Relaxed structures: Ag6SiSO8

In Ag6SiSO8, one Ag atom in 12 (4-fold site) was replaced by Ge, Ru or Hf. All runs used one cell of 32 atoms, in which the atoms and the lattice relaxed.

Ag6SiSO8 (I41/amd), relaxed in HISS:
{"group": "I4_1/amd", "origin": 2, "cell": {"a": 7.083, "c": 17.895}, "sites": [["Ag", "8e", 0, 0.25, 0.1234], ["Ag", "16f", 0.2091, 0, 0.5], ["O", "16h", 0, 0.062, 0.3222], ["O", "16h", 0, 0.0809, 0.9222], ["S", "4a", 0, 0.25, 0.875], ["Si", "4b", 0, 0.25, 0.375]]}

Ge substituting for Ag (4-fold site) in Ag6SiSO8 (I41/amd), 1 in 12, relaxed in r2SCAN:
32
Lattice="0.0066 -7.0221 -0.0108 -6.8494 0.0067 0.0107 3.4424 -3.529 -9.2161" pbc="T T T"
Si 0.014 -7.036 -9.093
Ag 0.007 -3.53 -8.934
O -3.411 -9.325 -8.509
O -3.378 -4.722 -8.456
O -1.345 -7.028 -8.156
O 1.379 -7.009 -8.18
Ag -1.428 -8.938 -7.011
Ag 1.437 -8.866 -6.984
Ag -1.472 -5.214 -6.967
Ag 1.44 -5.123 -7.023
O -3.35 -8.24 -5.455
O -3.51 -5.815 -5.505
O -1.386 -3.569 -5.519
O 1.358 -3.49 -5.513
Ge -0.227 -6.562 -4.945
S -3.331 -7.007 -4.661
Si -0.01 -3.539 -4.626
Ag -3.439 -3.51 -4.207
O -1.929 -6.881 -4.008
O 0.001 -5.055 -3.855
O -4.288 -7.044 -3.554
O -0.049 -2.339 -3.538
Ag -5.09 -4.968 -2.267
Ag -5.124 -2.139 -2.255
Ag -1.751 -4.962 -2.221
Ag -1.774 -2.153 -2.232
O -1.214 -7.06 -0.994
O -5.649 -7.022 -1.013
O -3.437 -4.889 -0.764
O -3.448 -2.151 -0.823
Ag 0.002 -3.528 -0.286
S 0.005 -7.024 -0.148

Ge substituting for Ag (4-fold site) in Ag6SiSO8 (I41/amd), 1 in 12, relaxed in PBEsol:
32
Lattice="0.0079 -6.9346 -0.0069 -6.7814 0.008 0.0002 3.3948 -3.4808 -9.1506" pbc="T T T"
Si 0.004 -6.951 -9.05
Ag -0.001 -3.482 -8.819
O -3.383 -9.183 -8.416
O -3.366 -4.683 -8.372
O -1.366 -6.938 -8.113
O 1.375 -6.927 -8.126
Ag -1.408 -8.8 -6.94
Ag 1.401 -8.757 -6.928
Ag -1.456 -5.138 -6.92
Ag 1.399 -5.085 -6.947
O -3.348 -8.157 -5.457
O -3.461 -5.715 -5.505
O -1.399 -3.507 -5.478
O 1.374 -3.452 -5.479
Ge -0.211 -6.523 -4.947
S -3.33 -6.919 -4.652
Si -0.007 -3.482 -4.588
Ag -3.399 -3.465 -4.14
O -1.95 -6.824 -3.949
O -0.001 -4.993 -3.798
O -4.35 -6.942 -3.587
O -0.033 -2.226 -3.538
Ag -5.054 -4.898 -2.256
Ag -1.719 -4.893 -2.22
Ag -5.074 -2.103 -2.247
Ag -1.73 -2.117 -2.22
O -1.213 -6.965 -0.975
O -5.564 -6.939 -0.993
O -3.396 -4.861 -0.793
O -3.404 -2.101 -0.848
Ag 0.009 -3.496 -0.341
S 0.01 -6.937 -0.117

Ru substituting for Ag (4-fold site) in Ag6SiSO8 (I41/amd), 1 in 12, spin-polarized, relaxed in r2SCAN:
32
Lattice="0 -6.8622 0 -6.8938 0 0 3.4469 -3.4311 -9.1755" pbc="T T T"
Si 0 -6.862 -9.165
Ag 0 -3.431 -8.861
O -3.447 -9.084 -8.328
O -3.447 -4.64 -8.328
O -1.36 -6.862 -8.242
O 1.36 -6.862 -8.242
Ag -1.424 -8.573 -6.886
Ag 1.424 -8.573 -6.886
Ag -1.424 -5.151 -6.886
Ag 1.424 -5.151 -6.886
O -3.447 -8.075 -5.463
O -3.447 -5.649 -5.463
O -1.37 -3.431 -5.53
O 1.37 -3.431 -5.53
Ru 0 -6.862 -4.688
S -3.447 -6.862 -4.622
Si 0 -3.431 -4.636
Ag -3.447 -3.431 -4.233
O -4.662 -6.862 -3.752
O -2.231 -6.862 -3.752
O 0 -4.817 -3.722
O 0 -2.045 -3.722
Ag -5.181 -4.842 -2.27
Ag -1.713 -4.842 -2.27
Ag -5.181 -2.02 -2.27
Ag -1.713 -2.02 -2.27
O -5.684 -6.862 -0.876
O -1.21 -6.862 -0.876
O -3.447 -4.79 -0.914
O -3.447 -2.072 -0.914
Ag 0 -3.431 -0.308
S 0 -6.862 -0.012

Ru substituting for Ag (4-fold site) in Ag6SiSO8 (I41/amd), 1 in 12, spin-polarized, relaxed in PBEsol:
32
Lattice="0 -6.7475 0 -6.8293 0 0 3.4146 -3.3738 -9.1261" pbc="T T T"
S -3.415 -3.374 -9.109
Ag 0 -3.374 -8.742
O -3.415 -8.906 -8.243
O -1.374 -6.748 -8.202
O 1.374 -6.748 -8.202
O -3.415 -4.589 -8.243
Ag -1.404 -8.406 -6.827
Ag 1.404 -8.406 -6.827
Ag -1.404 -5.089 -6.827
Ag 1.404 -5.089 -6.827
O -1.387 -3.374 -5.508
O 1.387 -3.374 -5.508
O -3.415 -7.968 -5.444
O -3.415 -5.527 -5.444
Ru 0 -6.748 -4.816
S -3.415 -6.748 -4.599
Si 0 -3.374 -4.617
Ag -3.415 -3.374 -4.137
O -4.644 -6.748 -3.732
O -2.186 -6.748 -3.732
O 0 -4.794 -3.73
O 0 -1.953 -3.73
Ag -5.148 -4.763 -2.261
Ag -1.681 -4.763 -2.261
Ag -5.148 -1.984 -2.261
Ag -1.681 -1.984 -2.261
O -5.613 -6.748 -0.853
O -1.216 -6.748 -0.853
O -3.415 -4.748 -0.92
O -3.415 -2 -0.92
Ag 0 -3.374 -0.376
Si -3.415 -3.374 -0.004

Hf substituting for Ag (4-fold site) in Ag6SiSO8 (I41/amd), 1 in 12, spin-polarized, relaxed in r2SCAN:
32
Lattice="0 -6.8236 0 -6.7023 0 0 3.3512 -3.4118 -10.039" pbc="T T T"
O -3.351 -9.039 -9.964
O -3.351 -4.608 -9.964
Si 0 -6.824 -9.537
Ag 0 -3.412 -9.518
O -1.385 -6.824 -8.634
O 1.385 -6.824 -8.634
Ag -1.457 -8.63 -7.497
Ag 1.457 -8.63 -7.497
Ag -1.457 -5.017 -7.497
Ag 1.457 -5.017 -7.497
O -1.373 -3.412 -6.043
O 1.373 -3.412 -6.043
O -3.351 -8.04 -5.846
O -3.351 -5.607 -5.846
Si 0 -3.412 -5.162
S -3.351 -6.824 -5.053
Ag -3.351 -3.412 -4.485
O 0 -4.907 -4.356
O 0 -1.917 -4.356
O -4.563 -6.824 -4.146
O -2.139 -6.824 -4.146
Hf 0 -6.824 -3.739
Ag -4.711 -4.69 -2.36
Ag -1.991 -4.69 -2.36
Ag -4.711 -2.133 -2.36
Ag -1.991 -2.133 -2.36
O -5.564 -6.824 -1.773
O -1.138 -6.824 -1.773
S 0 -6.824 -0.731
Ag 0 -3.412 -0.734
O -3.351 -4.809 -0.357
O -3.351 -2.015 -0.357

Hf substituting for Ag (4-fold site) in Ag6SiSO8 (I41/amd), 1 in 12, spin-polarized, relaxed in PBEsol:
32
Lattice="0 -6.7625 0 -6.6894 0 0 3.3447 -3.3813 -9.9634" pbc="T T T"
O -3.345 -8.937 -9.843
O -3.345 -4.588 -9.843
Si 0 -6.763 -9.494
Ag 0 -3.381 -9.367
O -1.395 -6.763 -8.584
O 1.395 -6.763 -8.584
Ag -1.428 -8.542 -7.441
Ag 1.428 -8.542 -7.441
Ag -1.428 -4.983 -7.441
Ag 1.428 -4.983 -7.441
O -1.389 -3.381 -6.018
O 1.389 -3.381 -6.018
O -3.345 -7.986 -5.812
O -3.345 -5.539 -5.812
Si 0 -3.381 -5.135
S -3.345 -6.763 -5.012
Ag -3.345 -3.381 -4.454
O 0 -4.867 -4.323
O 0 -1.896 -4.323
O -4.56 -6.763 -4.097
O -2.129 -6.763 -4.097
Hf 0 -6.763 -3.675
Ag -4.704 -4.658 -2.359
Ag -1.985 -4.658 -2.359
Ag -4.704 -2.104 -2.359
Ag -1.985 -2.104 -2.359
O -5.544 -6.763 -1.736
O -1.146 -6.763 -1.736
Ag 0 -3.381 -0.783
S 0 -6.763 -0.683
O -3.345 -4.792 -0.391
O -3.345 -1.971 -0.391
